Computed properties of ZrMo2N3 (P4/mmm)

This crystal was built from ZrTi2N3 (P4/mmm; itself made from TiN by substitution) by replacing Ti by Mo.

Method
r2SCAN: meta-GGA DFT (our DFT code), gave the structure
HSE06: hybrid DFT (our DFT code), at the r2SCAN geometry
PBEsol: plane-wave DFT (our DFT code), relaxed for itself
PET-OMat-S: machine-learned potential, relaxed for itself

Computing times, on virtual CPUs of a shared AMD EPYC server
Method | k-points | One run
r2SCAN (our DFT code) | 11×11×3 | 44 s on 1 CPU
r2SCAN (GPAW) | 11×11×3 | not given
PBEsol (our DFT code) | 11×11×3 | 24 s on 1 CPU
r2SCAN+rVV10 (our DFT code) | 11×11×3 | 27 s on 1 CPU
HSE06 (our DFT code) | 10×10×3 | 38 s on 6 CPUs
HSE06 (VASP) | 6×6×2 | not given
PET-OMat-S | n/a | 1 s on 1 CPU
PBEsol+DMFT (w2dynamics) | 12×12×4 | not given
One run is the wall time to compute the 12-atom cell from scratch, at fixed geometry with those k-points, plus any analysis of its bands, orbitals and charges, which differs between methods. DMFT's k-points and times are for primitive cells, which can have fewer atoms, and one run covers its bands and all the iterations of its loop.

A machine-learned potential finds that this structure, once disturbed, distorts and gains at least 109 meV per atom. HSE06 tends to make a metal's bands too wide and its moments too large, so a GGA is often nearer to measurement. The density of states is a broadened average over interpolated bands, and can be 20% or more from the value at the Fermi level itself.

Structure
Tetragonal, P4/mmm (No. 123), with a = 3.123 Å, c = 13.251 Å
N 2g (0, 0, 0.1718), 1c (1/2, 1/2, 0), 2h (1/2, 1/2, 0.3370), 1b (0, 0, 1/2)
Mo 2g (0, 0, 0.3429), 1a (0, 0, 0), 1d (1/2, 1/2, 1/2)
Zr 2h (1/2, 1/2, 0.1657)

Stability
At 0 K, PBEsol finds it unstable, with imaginary vibration at the zone centre (down to 351i cm⁻¹).

Properties
Method | Formation energy (eV/atom) | Volume per atom (Å³) | Density of states within 0.4 eV of E_F (states/eV per atom) | Highest phonon at Γ (cm⁻¹)
r2SCAN | −0.719 | 10.77 | 0.64 | n/a
HSE06 | n/a | n/a | 0.51 | n/a
PBEsol | −0.783 | 10.51 | 0.63 | 578
PET-OMat-S | −0.680 | 10.87 | n/a | 611

It has no band gap in r2SCAN, and the states at the Fermi level are mainly Mo d. It has none in HSE06 either. Dynamical mean-field theory (PBEsol+DMFT in w2dynamics; U = 3.7 eV and J = 0.53 eV on Mo d; a static U of 6 eV on N p) describes the paramagnet at 600 K. Such results depend on U and J, and some true Mott insulators stay metals. The paramagnet is a Fermi liquid. It has a mass enhancement of 1.3 and no large unscreened d moment.